Relaxed structures: Ga2PSb

Films of Ga2PSb with (110) faces were cut to different thicknesses. Each has the bulk's composition, and bare surfaces. The in-plane lattice was held at the bulk's, and all atoms relaxed.

Ga2PSb (I-42d), relaxed in HSE06:
{"group": "I-42d", "cell": {"a": 5.805, "c": 11.512}, "sites": [["Ga", "8d", 0.2132, 0.75, 0.625], ["P", "4b", 0, 0, 0.5], ["Sb", "4a", 0, 0, 0]]}

Ga2PSb (I-42d), relaxed in r2SCAN+D3(BJ):
{"group": "I-42d", "cell": {"a": 5.767, "c": 11.437}, "sites": [["Ga", "8d", 0.2126, 0.75, 0.625], ["P", "4b", 0, 0, 0.5], ["Sb", "4a", 0, 0, 0]]}

The (110) surface of Ga2PSb (I-42d), 4.1 Å film, relaxed in HSE06:
8
Lattice="7.0695 -0.0023 0 -2.3016 6.6844 0 0 0 15.3518" pbc="T T F"
Sb 2.555 3.217 6.177
P -2.116 6.553 6.638
Ga 2.121 0.921 7.404
Ga 4.633 4.344 7.364
Ga 0.97 4.263 7.948
Ga 5.784 1.002 7.987
P -0.965 3.211 8.713
Sb 1.404 6.56 9.175

The (110) surface of Ga2PSb (I-42d), 4.1 Å film, relaxed in PBEsol:
8
Lattice="7.033 0.0011 0 -2.2865 6.6509 0 0 0 15.3518" pbc="T T F"
Sb 2.549 3.197 6.171
P -2.097 6.518 6.63
Ga 2.106 0.923 7.422
Ga 4.606 4.328 7.377
Ga 0.963 4.249 7.929
Ga 5.749 1.002 7.975
P -0.954 3.193 8.722
Sb 1.406 6.523 9.181

The (110) surface of Ga2PSb (I-42d), 4.1 Å film, relaxed in r2SCAN:
8
Lattice="7.0586 -0.0028 0 -2.2985 6.6739 0 0 0 15.3518" pbc="T T F"
Sb 2.551 3.213 6.179
P -2.111 6.541 6.65
Ga 2.116 0.922 7.407
Ga 4.625 4.336 7.366
Ga 0.967 4.259 7.944
Ga 5.774 1 7.985
P -0.962 3.204 8.702
Sb 1.401 6.549 9.173

The (110) surface of Ga2PSb (I-42d), 4.1 Å film, relaxed in r2SCAN+D3(BJ):
8
Lattice="7.0235 -0.0021 0 -2.2864 6.6409 0 0 0 15.3518" pbc="T T F"
Sb 2.537 3.197 6.167
P -2.102 6.511 6.637
Ga 2.109 0.916 7.406
Ga 4.603 4.314 7.363
Ga 0.966 4.237 7.946
Ga 5.746 0.994 7.989
P -0.959 3.19 8.715
Sb 1.394 6.518 9.185

The (110) surface of Ga2PSb (I-42d), 8.2 Å film, relaxed in HSE06:
16
Lattice="7.0695 -0.0023 0 -2.3016 6.6844 0 0 0 19.4368" pbc="T T F"
Sb 2.33 3.426 6.328
P 4.782 6.637 6.45
Ga 2.037 0.921 7.03
Ga 4.635 4.415 7.209
Ga 6.079 0.866 8.403
P -1.034 3.247 8.714
Ga 1.277 3.951 8.734
Sb 1.35 6.606 8.791
Sb -2.185 6.608 10.646
P 2.501 3.246 10.723
Ga 4.812 3.95 10.702
Ga 2.544 0.867 11.034
Ga 1.1 4.416 12.228
Ga 5.572 0.92 12.407
P 1.247 6.638 12.987
Sb 5.865 3.425 13.109

The (110) surface of Ga2PSb (I-42d), 8.2 Å film, relaxed in PBEsol:
16
Lattice="7.033 0.0011 0 -2.2865 6.6509 0 0 0 19.4368" pbc="T T F"
Sb 2.309 3.424 6.357
P -2.269 6.605 6.431
Ga 2.021 0.923 7.063
Ga 4.606 4.41 7.236
Ga 6.058 0.859 8.382
P -1.023 3.223 8.708
Ga 1.272 3.919 8.764
Sb 1.353 6.57 8.816
Sb -2.164 6.569 10.621
P 2.494 3.223 10.729
Ga 4.789 3.92 10.673
Ga 2.541 0.859 11.054
Ga 1.09 4.409 12.201
Ga 5.537 0.923 12.373
P 1.247 6.606 13.006
Sb 5.825 3.425 13.08

The (110) surface of Ga2PSb (I-42d), 8.2 Å film, relaxed in r2SCAN:
16
Lattice="7.0586 -0.0028 0 -2.2985 6.6739 0 0 0 19.4368" pbc="T T F"
Sb 2.323 3.424 6.333
P 4.774 6.624 6.46
Ga 2.032 0.92 7.026
Ga 4.628 4.406 7.211
Ga 6.073 0.863 8.41
P -1.031 3.241 8.711
Ga 1.274 3.945 8.743
Sb 1.347 6.598 8.783
P 2.498 3.24 10.725
Ga 4.804 3.944 10.694
Sb -2.183 6.599 10.654
Ga 2.544 0.864 11.027
Ga 1.099 4.407 12.226
Ga 5.561 0.919 12.41
P 1.245 6.625 12.977
Sb 5.853 3.422 13.103

The (110) surface of Ga2PSb (I-42d), 8.2 Å film, relaxed in r2SCAN+D3(BJ):
16
Lattice="7.0235 -0.0021 0 -2.2864 6.6409 0 0 0 19.4368" pbc="T T F"
Sb 2.307 3.411 6.333
P 4.749 6.593 6.452
Ga 2.025 0.916 7.03
Ga 4.606 4.384 7.212
Ga 6.045 0.858 8.404
P -1.026 3.225 8.714
Ga 1.271 3.923 8.744
Sb 1.341 6.565 8.792
Sb -2.171 6.566 10.645
P 2.486 3.224 10.722
Ga 4.783 3.922 10.693
Ga 2.533 0.859 11.033
Ga 1.094 4.385 12.225
Ga 5.536 0.915 12.406
P 1.237 6.594 12.984
Sb 5.819 3.41 13.104

The (110) surface of Ga2PSb (I-42d), 12.3 Å film, relaxed in HSE06:
24
Lattice="7.0695 -0.0023 0 -2.3016 6.6844 0 0 0 23.5219" pbc="T T F"
Sb 2.295 3.441 6.284
P 4.733 6.678 6.501
Ga 2.005 0.954 7.03
Ga 4.59 4.432 7.169
Ga 6.043 0.895 8.466
P -1.064 3.279 8.662
Ga 1.245 3.969 8.697
Sb 1.324 6.61 8.773
Ga 4.739 4.004 10.59
P 2.457 3.283 10.665
Sb -2.239 6.653 10.72
Ga 2.521 0.907 10.966
Ga 1.37 4.249 12.556
Sb -1.088 3.31 12.801
Ga 5.89 0.662 12.932
P 1.306 6.625 12.857
Sb 2.475 3.268 14.749
Ga 2.396 0.627 14.825
P -2.215 6.621 14.86
Ga 4.892 4.237 15.056
Ga 5.741 1.09 16.353
Ga 0.854 4.296 16.492
P 5.884 3.336 17.021
Sb 3.445 0.099 17.238

The (110) surface of Ga2PSb (I-42d), 12.3 Å film, relaxed in PBEsol:
24
Lattice="7.033 0.0011 0 -2.2865 6.6509 0 0 0 23.5219" pbc="T T F"
Sb 2.278 3.434 6.306
P 4.705 6.651 6.512
Ga 1.987 0.957 7.071
Ga 4.56 4.421 7.207
Ga 6.016 0.893 8.476
P -1.052 3.259 8.671
Ga 1.244 3.938 8.715
Sb 1.323 6.571 8.799
Ga 4.718 3.986 10.582
P 2.453 3.263 10.665
Sb -2.223 6.622 10.726
Ga 2.513 0.905 10.983
Ga 1.37 4.23 12.539
Sb -1.08 3.297 12.796
Ga 5.861 0.66 12.94
P 1.31 6.588 12.857
Sb 2.466 3.246 14.723
Ga 2.387 0.612 14.807
P -2.195 6.585 14.851
Ga 4.873 4.219 15.046
Ga 5.704 1.095 16.315
Ga 0.844 4.283 16.451
P 5.848 3.325 17.01
Sb 3.421 0.109 17.216

The (110) surface of Ga2PSb (I-42d), 12.3 Å film, relaxed in r2SCAN:
24
Lattice="7.0586 -0.0028 0 -2.2985 6.6739 0 0 0 23.5219" pbc="T T F"
Sb 2.289 3.437 6.29
P 4.725 6.666 6.517
Ga 1.999 0.954 7.036
Ga 4.583 4.424 7.174
Ga 6.034 0.895 8.476
P -1.062 3.274 8.659
Ga 1.243 3.962 8.705
Sb 1.32 6.6 8.775
Ga 4.731 3.998 10.582
P 2.456 3.276 10.666
Sb -2.236 6.643 10.728
Ga 2.519 0.905 10.969
Ga 1.37 4.242 12.553
Sb -1.086 3.306 12.793
Ga 5.88 0.661 12.94
P 1.306 6.613 12.856
Sb 2.47 3.263 14.747
Ga 2.392 0.625 14.817
P -2.211 6.611 14.862
Ga 4.885 4.232 15.046
Ga 5.732 1.087 16.348
Ga 0.85 4.291 16.486
P 5.874 3.329 17.005
Sb 3.438 0.1 17.232

The (110) surface of Ga2PSb (I-42d), 12.3 Å film, relaxed in r2SCAN+D3(BJ):
24
Lattice="7.0235 -0.0021 0 -2.2864 6.6409 0 0 0 23.5219" pbc="T T F"
Sb 2.273 3.425 6.296
P 4.698 6.636 6.522
Ga 1.991 0.949 7.049
Ga 4.559 4.401 7.184
Ga 6.007 0.888 8.486
P -1.056 3.257 8.67
Ga 1.238 3.94 8.712
Sb 1.314 6.568 8.792
Ga 4.71 3.977 10.586
P 2.445 3.26 10.666
Sb -2.223 6.61 10.732
Ga 2.508 0.902 10.979
Ga 1.365 4.222 12.543
Sb -1.08 3.289 12.789
Ga 5.853 0.657 12.936
P 1.301 6.58 12.856
Sb 2.457 3.248 14.73
Ga 2.382 0.619 14.81
P -2.2 6.578 14.851
Ga 4.864 4.209 15.036
Ga 5.703 1.081 16.338
Ga 0.848 4.27 16.473
P 5.841 3.316 17
Sb 3.416 0.104 17.225

The (110) surface of Ga2PSb (I-42d), 16.3 Å film, relaxed in HSE06:
32
Lattice="7.0695 -0.0023 0 -2.3016 6.6844 0 0 0 27.6069" pbc="T T F"
Sb 2.272 3.462 6.298
P 7.017 0.003 6.472
Ga 1.984 0.965 7.006
Ga 4.577 4.448 7.165
Ga 6.03 0.905 8.441
P -1.082 3.289 8.663
Ga 1.227 3.984 8.717
Sb 1.309 6.625 8.74
Ga 4.718 4.019 10.589
P 2.436 3.3 10.693
Sb -2.26 6.664 10.694
Ga 2.499 0.919 10.921
Ga 1.353 4.262 12.601
Sb -1.095 3.303 12.791
P 1.29 6.641 12.803
Ga 5.868 0.667 12.906
Ga 2.333 0.668 14.701
Sb 2.44 3.302 14.816
P -2.245 6.642 14.804
Ga 4.887 4.261 15.006
Ga 6.034 0.918 16.686
P -1.099 3.301 16.914
Sb 1.275 6.662 16.913
Ga 1.184 4.02 17.018
P 2.453 3.288 18.944
Ga 4.762 3.983 18.89
Sb -2.226 6.626 18.867
Ga 2.496 0.906 19.165
Ga 1.042 4.449 20.442
Ga 5.518 0.963 20.601
P 3.482 0.004 21.135
Sb 5.807 3.461 21.309

The (110) surface of Ga2PSb (I-42d), 16.3 Å film, relaxed in PBEsol:
32
Lattice="7.033 0.0011 0 -2.2865 6.6509 0 0 0 27.6069" pbc="T T F"
Sb 2.252 3.458 6.34
P 6.976 0.009 6.483
Ga 1.965 0.968 7.056
Ga 4.546 4.441 7.214
Ga 6.006 0.902 8.452
P -1.071 3.268 8.682
Ga 1.223 3.954 8.755
Sb 1.309 6.587 8.775
Ga 4.695 3.998 10.591
P 2.428 3.282 10.713
Sb -2.242 6.631 10.699
Ga 2.492 0.917 10.948
Ga 1.35 4.246 12.605
Sb -1.088 3.287 12.792
P 1.292 6.608 12.815
Ga 5.84 0.662 12.907
Ga 2.323 0.662 14.7
Sb 2.428 3.287 14.815
P -2.225 6.607 14.792
Ga 4.866 4.246 15.002
Ga 6.008 0.918 16.659
P -1.088 3.281 16.894
Sb 1.275 6.632 16.908
Ga 1.178 3.997 17.016
Sb -2.207 6.586 18.832
P 2.445 3.269 18.925
Ga 4.739 3.954 18.852
Ga 2.49 0.901 19.155
Ga 1.03 4.44 20.392
Ga 5.481 0.968 20.551
P 3.46 0.008 21.124
Sb 5.769 3.459 21.267

The (110) surface of Ga2PSb (I-42d), 16.3 Å film, relaxed in r2SCAN:
32
Lattice="7.0586 -0.0028 0 -2.2985 6.6739 0 0 0 27.6069" pbc="T T F"
Sb 2.265 3.458 6.308
P 7.006 0.002 6.489
Ga 1.977 0.964 7.014
Ga 4.569 4.44 7.174
Ga 6.022 0.904 8.453
P -1.08 3.284 8.666
Ga 1.223 3.977 8.729
Sb 1.305 6.616 8.745
Ga 4.71 4.011 10.588
P 2.434 3.294 10.698
Sb -2.256 6.653 10.703
Ga 2.497 0.918 10.927
Ga 1.352 4.257 12.602
Sb -1.093 3.298 12.791
P 1.29 6.63 12.803
Ga 5.858 0.664 12.912
Ga 2.329 0.665 14.695
Sb 2.436 3.296 14.816
P -2.24 6.632 14.804
Ga 4.881 4.255 15.005
Ga 6.027 0.916 16.68
P -1.096 3.295 16.909
Sb 1.274 6.652 16.904
Ga 1.181 4.013 17.019
P 2.449 3.283 18.941
Ga 4.752 3.976 18.878
Sb -2.224 6.617 18.862
Ga 2.493 0.906 19.154
Ga 1.04 4.441 20.433
Ga 5.507 0.963 20.592
P 3.477 0.003 21.118
Sb 5.795 3.456 21.298

The (110) surface of Ga2PSb (I-42d), 16.3 Å film, relaxed in r2SCAN+D3(BJ):
32
Lattice="7.0235 -0.0021 0 -2.2864 6.6409 0 0 0 27.6069" pbc="T T F"
Sb 2.249 3.446 6.327
P 6.967 0.004 6.503
Ga 1.969 0.96 7.036
Ga 4.546 4.418 7.194
Ga 5.995 0.898 8.471
P -1.075 3.267 8.687
Ga 1.219 3.956 8.748
Sb 1.299 6.584 8.77
Ga 4.689 3.991 10.602
P 2.422 3.278 10.711
Sb -2.243 6.62 10.715
Ga 2.486 0.915 10.944
Ga 1.347 4.236 12.605
Sb -1.087 3.282 12.797
P 1.285 6.597 12.81
Ga 5.83 0.661 12.915
Ga 2.318 0.662 14.692
Sb 2.425 3.281 14.81
P -2.227 6.598 14.797
Ga 4.859 4.235 15.002
Ga 5.998 0.913 16.663
P -1.089 3.279 16.896
Sb 1.269 6.619 16.892
Ga 1.177 3.992 17.005
Sb -2.213 6.585 18.837
P 2.436 3.266 18.92
Ga 4.731 3.955 18.859
Ga 2.484 0.899 19.136
Ga 1.034 4.419 20.413
Ga 5.481 0.959 20.571
P 3.455 0.005 21.104
Sb 5.76 3.445 21.28
